Computed properties of Ni2Co4Pd (R3m)

This crystal was built from Fe2Co4Pd (R3m; itself made from Co by substitution) by replacing Fe by Ni.

How was it computed?
Structure relaxed by PBEsol in the program VASP. Relaxed separately: the machine-learned potential MACE-MPA-0.

Computing times, on virtual CPUs of a shared AMD EPYC server
Method | k-points | One run
PBEsol (VASP) | 16×16×16 | 4.7 min on 16 CPUs
MACE-MPA-0 | n/a | under 1 s on 1 CPU
One run is the wall time to compute the 7-atom cell from scratch, at fixed geometry with those k-points, plus any analysis of its bands, orbitals and charges, which differs between methods.

The density of states is a broadened average over interpolated bands, and can be 20% or more from the value at the Fermi level itself. The spins were started parallel, and another order may lie lower. A review of the runs doubts the density of states from PBEsol (VASP), as the average over energy may be far from the value at the Fermi level itself, and can even change the other way.

What does the calculation predict?
Formation energy (eV/atom): PBEsol gives 0.075, MACE-MPA-0 gives 0.069
Spin moment per atom (μB): PBEsol gives 1.18
Volume per atom (Å³): PBEsol gives 11.12, MACE-MPA-0 gives 11.70
Bulk modulus (GPa): MACE-MPA-0 gives 196
Density of states at E_F (states/eV per atom): PBEsol gives 1.18

It has no band gap in PBEsol, and the states at the Fermi level are mainly Co d and Ni d.

What is known of its stability?
At 0 K, MACE-MPA-0 finds no imaginary vibration at the zone centre. In PBEsol it is unstable against its elements.

Where are the atoms?
Trigonal, R3m (No. 160, hexagonal axes), with a = 2.515 Å, c = 42.634 Å
Ni 3a (0, 0, 0.8588), 3a (0, 0, 0.5724)
Co 3a (0, 0, 0.9981), 3a (0, 0, 0.7103), 3a (0, 0, 0.1466), 3a (0, 0, 0.2852)
Pd 3a (0, 0, 0.4285)